Relaxed structures: Ga5AlN6

In Ga5AlN6, every N atom was replaced by P, As or Sb. Each began in the structure of Ga5AlN6, and the atoms and the lattice relaxed within its symmetry.

Ga5AlN6 (P3m1), relaxed in r2SCAN:
{"group": "P3m1", "cell": {"a": 3.17, "c": 15.462}, "sites": [["Al", "1a", 0, 0, 0.4993], ["Ga", "1a", 0, 0, 0.1675], ["Ga", "1a", 0, 0, 0.8317], ["Ga", "1c", "2/3", "1/3", 0.3356], ["Ga", "1c", "2/3", "1/3", 0.6639], ["Ga", "1c", "2/3", "1/3", 0.9996], ["N", "1a", 0, 0, 0.2939], ["N", "1a", 0, 0, 0.6216], ["N", "1a", 0, 0, 0.9581], ["N", "1c", "2/3", "1/3", 0.126], ["N", "1c", "2/3", "1/3", 0.4624], ["N", "1c", "2/3", "1/3", 0.7902]]}

Ga5AlN6 (P3m1), relaxed in r2SCAN+D4:
{"group": "P3m1", "cell": {"a": 3.16, "c": 15.41}, "sites": [["Al", "1a", 0, 0, 0.4993], ["Ga", "1a", 0, 0, 0.1675], ["Ga", "1a", 0, 0, 0.8317], ["Ga", "1c", "2/3", "1/3", 0.3356], ["Ga", "1c", "2/3", "1/3", 0.6639], ["Ga", "1c", "2/3", "1/3", 0.9996], ["N", "1a", 0, 0, 0.2939], ["N", "1a", 0, 0, 0.6217], ["N", "1a", 0, 0, 0.9581], ["N", "1c", "2/3", "1/3", 0.126], ["N", "1c", "2/3", "1/3", 0.4624], ["N", "1c", "2/3", "1/3", 0.7902]]}

Ga5AlP6 (P3m1), relaxed in r2SCAN:
{"group": "P3m1", "cell": {"a": 3.846, "c": 19.023}, "sites": [["Al", "1a", 0, 0, 0.4999], ["Ga", "1a", 0, 0, 0.1667], ["Ga", "1a", 0, 0, 0.8337], ["Ga", "1c", "2/3", "1/3", 0.0002], ["Ga", "1c", "2/3", "1/3", 0.3333], ["Ga", "1c", "2/3", "1/3", 0.6673], ["P", "1a", 0, 0, 0.2913], ["P", "1a", 0, 0, 0.6249], ["P", "1a", 0, 0, 0.9583], ["P", "1c", "2/3", "1/3", 0.1248], ["P", "1c", "2/3", "1/3", 0.4579], ["P", "1c", "2/3", "1/3", 0.7918]]}

Ga5AlP6 (P3m1), relaxed in r2SCAN+D4:
{"group": "P3m1", "cell": {"a": 3.832, "c": 18.954}, "sites": [["Al", "1a", 0, 0, 0.4999], ["Ga", "1a", 0, 0, 0.1667], ["Ga", "1a", 0, 0, 0.8337], ["Ga", "1c", "2/3", "1/3", 0.0002], ["Ga", "1c", "2/3", "1/3", 0.3333], ["Ga", "1c", "2/3", "1/3", 0.6673], ["P", "1a", 0, 0, 0.2912], ["P", "1a", 0, 0, 0.625], ["P", "1a", 0, 0, 0.9583], ["P", "1c", "2/3", "1/3", 0.1247], ["P", "1c", "2/3", "1/3", 0.4579], ["P", "1c", "2/3", "1/3", 0.7918]]}

Ga5AlAs6 (P3m1), relaxed in r2SCAN:
{"group": "P3m1", "cell": {"a": 3.996, "c": 19.763}, "sites": [["Al", "1a", 0, 0, 0.4998], ["As", "1a", 0, 0, 0.2914], ["As", "1a", 0, 0, 0.6247], ["As", "1a", 0, 0, 0.9582], ["As", "1c", "2/3", "1/3", 0.1248], ["As", "1c", "2/3", "1/3", 0.4582], ["As", "1c", "2/3", "1/3", 0.7917], ["Ga", "1a", 0, 0, 0.1668], ["Ga", "1a", 0, 0, 0.8336], ["Ga", "1c", "2/3", "1/3", 0.0002], ["Ga", "1c", "2/3", "1/3", 0.3335], ["Ga", "1c", "2/3", "1/3", 0.6671]]}

Ga5AlAs6 (P3m1), relaxed in r2SCAN+D4:
{"group": "P3m1", "cell": {"a": 3.98, "c": 19.686}, "sites": [["Al", "1a", 0, 0, 0.4998], ["As", "1a", 0, 0, 0.2914], ["As", "1a", 0, 0, 0.6247], ["As", "1a", 0, 0, 0.9582], ["As", "1c", "2/3", "1/3", 0.1248], ["As", "1c", "2/3", "1/3", 0.4581], ["As", "1c", "2/3", "1/3", 0.7917], ["Ga", "1a", 0, 0, 0.1668], ["Ga", "1a", 0, 0, 0.8336], ["Ga", "1c", "2/3", "1/3", 0.0002], ["Ga", "1c", "2/3", "1/3", 0.3335], ["Ga", "1c", "2/3", "1/3", 0.6672]]}

Ga5AlSb6 (P3m1), relaxed in r2SCAN:
{"group": "P3m1", "cell": {"a": 4.327, "c": 21.414}, "sites": [["Al", "1a", 0, 0, 0.5], ["Ga", "1a", 0, 0, 0.1666], ["Ga", "1a", 0, 0, 0.8338], ["Ga", "1c", "2/3", "1/3", 0.0002], ["Ga", "1c", "2/3", "1/3", 0.333], ["Ga", "1c", "2/3", "1/3", 0.6676], ["Sb", "1a", 0, 0, 0.291], ["Sb", "1a", 0, 0, 0.6253], ["Sb", "1a", 0, 0, 0.9583], ["Sb", "1c", "2/3", "1/3", 0.1247], ["Sb", "1c", "2/3", "1/3", 0.4575], ["Sb", "1c", "2/3", "1/3", 0.792]]}

Ga5AlSb6 (P3m1), relaxed in r2SCAN+D4:
{"group": "P3m1", "cell": {"a": 4.308, "c": 21.324}, "sites": [["Al", "1a", 0, 0, 0.5], ["Ga", "1a", 0, 0, 0.1666], ["Ga", "1a", 0, 0, 0.8339], ["Ga", "1c", "2/3", "1/3", 0.0002], ["Ga", "1c", "2/3", "1/3", 0.3329], ["Ga", "1c", "2/3", "1/3", 0.6677], ["Sb", "1a", 0, 0, 0.291], ["Sb", "1a", 0, 0, 0.6254], ["Sb", "1a", 0, 0, 0.9583], ["Sb", "1c", "2/3", "1/3", 0.1247], ["Sb", "1c", "2/3", "1/3", 0.4574], ["Sb", "1c", "2/3", "1/3", 0.792]]}
